Relaxed structures: ScInS3

In ScInS3, every Sc atom was replaced by Y or Bi. Each began in the structure of ScInS3, and the atoms and the lattice relaxed within its symmetry.

ScInS3 (Cmc21), relaxed in LDA (VASP):
{"group": "Cmc2_1", "cell": {"a": 3.806, "b": 18.65, "c": 6.233}, "sites": [["In", "4a", 0, 0.39, 0.9383], ["S", "4a", 0, 0.0577, 0.2503], ["S", "4a", 0, 0.2727, 0.7327], ["S", "4a", 0, 0.3945, 0.321], ["Sc", "4a", 0, 0.1692, 0.0025]]}

ScInS3 (Cmc21), relaxed in SCAN+rVV10 (VASP):
{"group": "Cmc2_1", "cell": {"a": 3.868, "b": 19.058, "c": 6.324}, "sites": [["In", "4a", 0, 0.3876, 0.9379], ["S", "4a", 0, 0.0612, 0.2572], ["S", "4a", 0, 0.273, 0.7322], ["S", "4a", 0, 0.3929, 0.3175], ["Sc", "4a", 0, 0.1689, 0.9998]]}

ScInS3 (Cmc21), relaxed in r2SCAN+D3(BJ)-ATM+SOC (our DFT code):
{"group": "Cmc2_1", "cell": {"a": 3.87, "b": 19.091, "c": 6.331}, "sites": [["In", "4a", 0, 0.3889, 0.5613], ["S", "4a", 0, 0.0611, 0.2458], ["S", "4a", 0, 0.2737, 0.7665], ["S", "4a", 0, 0.3916, 0.182], ["Sc", "4a", 0, 0.1701, 0.4997]]}

ScInS3 (Cmc21), relaxed in HSE06+D3(BJ) (our DFT code):
{"group": "Cmc2_1", "cell": {"a": 3.838, "b": 18.569, "c": 6.266}, "sites": [["In", "4a", 0, 0.3911, 0.9394], ["S", "4a", 0, 0.058, 0.2532], ["S", "4a", 0, 0.2734, 0.7317], ["S", "4a", 0, 0.3947, 0.3195], ["Sc", "4a", 0, 0.169, 0.001]]}

YInS3 (Cmc21), relaxed in rVV10 (our DFT code):
{"group": "Cmc2_1", "cell": {"a": 4.073, "b": 19.619, "c": 6.59}, "sites": [["In", "4a", 0, 0.3975, 0.5648], ["S", "4a", 0, 0.0554, 0.2384], ["S", "4a", 0, 0.2801, 0.7548], ["S", "4a", 0, 0.396, 0.194], ["Y", "4a", 0, 0.1684, 0.5033]]}

YInS3 (Cmc21), relaxed in r2SCAN+D3(BJ)-ATM+SOC (our DFT code):
{"group": "Cmc2_1", "cell": {"a": 4.032, "b": 19.684, "c": 6.531}, "sites": [["In", "4a", 0, 0.3953, 0.9333], ["S", "4a", 0, 0.058, 0.2649], ["S", "4a", 0, 0.2806, 0.7474], ["S", "4a", 0, 0.3936, 0.3017], ["Y", "4a", 0, 0.1685, 0.9973]]}

YInS3 (Cmc21), relaxed in HSE06+D3(BJ) (our DFT code):
{"group": "Cmc2_1", "cell": {"a": 4.002, "b": 19.173, "c": 6.463}, "sites": [["In", "4a", 0, 0.3981, 0.9333], ["S", "4a", 0, 0.0545, 0.2634], ["S", "4a", 0, 0.2808, 0.7471], ["S", "4a", 0, 0.3964, 0.303], ["Y", "4a", 0, 0.1674, 0.9979]]}

BiInS3 (Cmc21), relaxed in rVV10 (our DFT code):
{"group": "Cmc2_1", "cell": {"a": 4.126, "b": 20.059, "c": 6.668}, "sites": [["Bi", "4a", 0, 0.1627, 0.9886], ["In", "4a", 0, 0.3944, 0.9361], ["S", "4a", 0, 0.0564, 0.2677], ["S", "4a", 0, 0.283, 0.7496], ["S", "4a", 0, 0.41, 0.3026]]}

BiInS3 (Cmc21), relaxed in LDA (VASP):
{"group": "Cmc2_1", "cell": {"a": 4.017, "b": 19.717, "c": 6.438}, "sites": [["Bi", "4a", 0, 0.1623, 0.9891], ["In", "4a", 0, 0.3967, 0.9347], ["S", "4a", 0, 0.0551, 0.2611], ["S", "4a", 0, 0.2849, 0.7541], ["S", "4a", 0, 0.4123, 0.3056]]}

BiInS3 (Cmc21), relaxed in SCAN+rVV10 (VASP):
{"group": "Cmc2_1", "cell": {"a": 4.053, "b": 20.002, "c": 6.56}, "sites": [["Bi", "4a", 0, 0.1623, 0.9888], ["In", "4a", 0, 0.3913, 0.9358], ["S", "4a", 0, 0.0591, 0.2702], ["S", "4a", 0, 0.2823, 0.7489], ["S", "4a", 0, 0.4091, 0.301]]}

BiInS3 (Cmc21), relaxed in r2SCAN+D3(BJ)-ATM+SOC (our DFT code):
{"group": "Cmc2_1", "cell": {"a": 4.062, "b": 20.232, "c": 6.554}, "sites": [["Bi", "4a", 0, 0.1627, 0.9902], ["In", "4a", 0, 0.3928, 0.9351], ["S", "4a", 0, 0.0595, 0.2655], ["S", "4a", 0, 0.2842, 0.7525], ["S", "4a", 0, 0.4086, 0.3014]]}

BiInS3 (Cmc21), relaxed in HSE06+D3(BJ) (our DFT code):
{"group": "Cmc2_1", "cell": {"a": 4.028, "b": 19.657, "c": 6.473}, "sites": [["Bi", "4a", 0, 0.1625, 0.5093], ["In", "4a", 0, 0.396, 0.5653], ["S", "4a", 0, 0.0561, 0.2369], ["S", "4a", 0, 0.2843, 0.7475], ["S", "4a", 0, 0.4097, 0.1963]]}

YInS3 (Cmc21), held on the lattice of ScInS3, relaxed in r2SCAN+D3(BJ) (our DFT code):
{"group": "Cmc2_1", "cell": {"a": 3.867, "b": 18.998, "c": 6.326}, "sites": [["In", "4a", 0, 0.4043, 0.9319], ["S", "4a", 0, 0.0487, 0.2475], ["S", "4a", 0, 0.2828, 0.7599], ["S", "4a", 0, 0.4003, 0.3056], ["Y", "4a", 0, 0.1676, 0.9998]]}

YInS3 (Cmc21), held on the lattice of ScInS3, relaxed in rVV10 (our DFT code):
{"group": "Cmc2_1", "cell": {"a": 3.91, "b": 19.049, "c": 6.4}, "sites": [["In", "4a", 0, 0.4025, 0.5658], ["S", "4a", 0, 0.0486, 0.2502], ["S", "4a", 0, 0.2806, 0.7472], ["S", "4a", 0, 0.4023, 0.1908], ["Y", "4a", 0, 0.1671, 0.5013]]}

YInS3 (Cmc21), held on the lattice of ScInS3, relaxed in SCAN+rVV10 (VASP):
{"group": "Cmc2_1", "cell": {"a": 3.868, "b": 19.051, "c": 6.324}, "sites": [["In", "4a", 0, 0.4045, 0.5679], ["S", "4a", 0, 0.0487, 0.252], ["S", "4a", 0, 0.283, 0.7401], ["S", "4a", 0, 0.4003, 0.1946], ["Y", "4a", 0, 0.1677, 0.5007]]}

YInS3 (Cmc21), held on the lattice of ScInS3, relaxed in r2SCAN+D3(BJ)-ATM+SOC (our DFT code):
{"group": "Cmc2_1", "cell": {"a": 3.87, "b": 19.09, "c": 6.331}, "sites": [["In", "4a", 0, 0.4036, 0.9319], ["S", "4a", 0, 0.0493, 0.2482], ["S", "4a", 0, 0.2827, 0.7596], ["S", "4a", 0, 0.4002, 0.3056], ["Y", "4a", 0, 0.1677, 0.9994]]}

YInS3 (Cmc21), held on the lattice of ScInS3, relaxed in HSE06+D3(BJ) (our DFT code):
{"group": "Cmc2_1", "cell": {"a": 3.839, "b": 18.57, "c": 6.266}, "sites": [["In", "4a", 0, 0.4054, 0.932], ["S", "4a", 0, 0.0466, 0.2471], ["S", "4a", 0, 0.2824, 0.7583], ["S", "4a", 0, 0.4021, 0.3066], ["Y", "4a", 0, 0.1667, 0.0007]]}
